Computed properties of Ca2Ge4As3P (Pm)

Ca2Ge4As3P was modelled from CaGe2P2 (R-3m) by replacing 75% of the P by As in an ordered pattern.

rVV10: plane-wave DFT (our DFT code), gave the structure
r2SCAN+rVV10: meta-GGA DFT (our DFT code), relaxed for itself

Computing times, on virtual CPUs of a shared AMD EPYC server
Method | k-points | One run
rVV10 (our DFT code) | 8×5×4 | 1.8 min on 1 CPU
r2SCAN+rVV10 (our DFT code) | 8×5×4 | 80 s on 1 CPU
SCAN+rVV10 (VASP) | 8×5×4 | not given
HSE06 (our DFT code) | 8×5×4 | 2 min on 8 CPUs
One run is the wall time to compute the 10-atom cell from scratch, at fixed geometry with those k-points, plus any analysis of its bands, orbitals and charges, which differs between methods.

The formation energy's elemental references include orthorhombic P. The geometry comes from the rVV10 functional, which tends to make lattice constants too large, by up to about 3%.

The crystal is monoclinic (Pm). Its primitive cell in POSCAR format:
Ca2Ge4As3P
1.0
3.9892 0 0
0 -6.9009 -0.0033
0 2.2964 -8.5074
As P Ca Ge
3 1 2 4
Direct
0.5 0.0927 0.7752
0 0.5923 0.7787
0.5 0.9076 0.2237
0 0.4081 0.2234
0 0.0052 0.0033
0.5 0.4983 0.0065
0 0.78 0.3702
0.5 0.2979 0.3671
0 0.2099 0.6247
0.5 0.7081 0.6273

Formation energy (eV/atom): rVV10 gives −0.452, r2SCAN+rVV10 gives −0.487
Volume per atom (Å³): rVV10 gives 23.42, r2SCAN+rVV10 gives 21.74
Bulk modulus (GPa): rVV10 gives 45, r2SCAN+rVV10 gives 57
Shear modulus (GPa): rVV10 gives 32, r2SCAN+rVV10 gives 46

It has no band gap in rVV10.

At 0 K, rVV10 finds no imaginary vibration at the zone centre. Its rVV10 energy of mixing from CaGe2P2 and CaGe2As2 in the R-3m structure is +3 meV/atom.